Relaxed structures: ZnSnO3

The amount of In in ZnSnO3 was varied, by putting it in place of one Zn atom in cells of 40 and 20 atoms. In each cell the atoms and the lattice relaxed.

In substituting for Zn in ZnSnO3 (R-3), 12.5% In, relaxed in PBEsol (VASP):
{"group": "R3", "cell": {"a": 10.711, "c": 14.158}, "sites": [["In", "3a", 0, 0, 0.6411], ["O", "9b", 0.002, 0.1508, 0.7536], ["O", "9b", 0.0031, 0.8511, 0.2477], ["O", "9b", 0.0042, 0.3518, 0.2477], ["O", "9b", 0.0131, 0.8253, 0.5814], ["O", "9b", 0.0176, 0.68, 0.0844], ["O", "9b", 0.0188, 0.18, 0.0832], ["O", "9b", 0.1636, 0.4829, 0.0846], ["O", "9b", 0.1681, 0.685, 0.5834], ["Sn", "3a", 0, 0, 0.1495], ["Sn", "3a", 0, 0, 0.8596], ["Sn", "9b", 0.0023, 0.5007, 0.8485], ["Sn", "9b", 0.1665, 0.3343, 0.4814], ["Zn", "3a", 0, 0, 0.3639], ["Zn", "9b", 0.167, 0.3363, 0.9671], ["Zn", "9b", 0.1686, 0.828, 0.6989]]}

In substituting for Zn in ZnSnO3 (R-3), 25% In, relaxed in PBEsol (VASP):
20
Lattice="-5.3943 0 0 -2.6971 -4.6716 0 2.6971 -1.5572 9.5033" pbc="T T T"
Zn -2.697 -1.557 0.482
O -6.21 -4.507 1.205
O -3.78 -3.124 1.205
O -0.798 -1.712 1.205
Sn -2.697 -4.672 2.015
Sn -5.394 -3.114 2.617
O -4.308 -4.657 3.522
O -1.88 -3.284 3.522
O -4.601 -1.402 3.522
Zn -2.697 -1.557 4.245
In -2.697 -4.672 5.146
O -0.725 -4.799 5.98
O -3.574 -2.9 5.98
O -1.096 -1.645 5.98
Sn 0 -3.114 6.965
Sn -2.697 -1.557 7.423
O -4.594 -4.545 8.313
O -1.639 -3.092 8.313
O 0.839 -1.706 8.313
Zn -2.697 -4.672 9.079
